Relaxed structures: ScInN2

In ScInN2, every In atom was replaced by Al, Ga or Y. Each began in the structure of ScInN2, and the atoms and the lattice relaxed within its symmetry.

ScYN2 (P4/mmm), held on the lattice of ScInN2, relaxed in PBEsol (VASP):
{"group": "P4/mmm", "cell": {"a": 3.22, "c": 4.607}, "sites": [["N", "1b", 0, 0, 0.5], ["N", "1c", 0.5, 0.5, 0], ["Sc", "1a", 0, 0, 0], ["Y", "1d", 0.5, 0.5, 0.5]]}
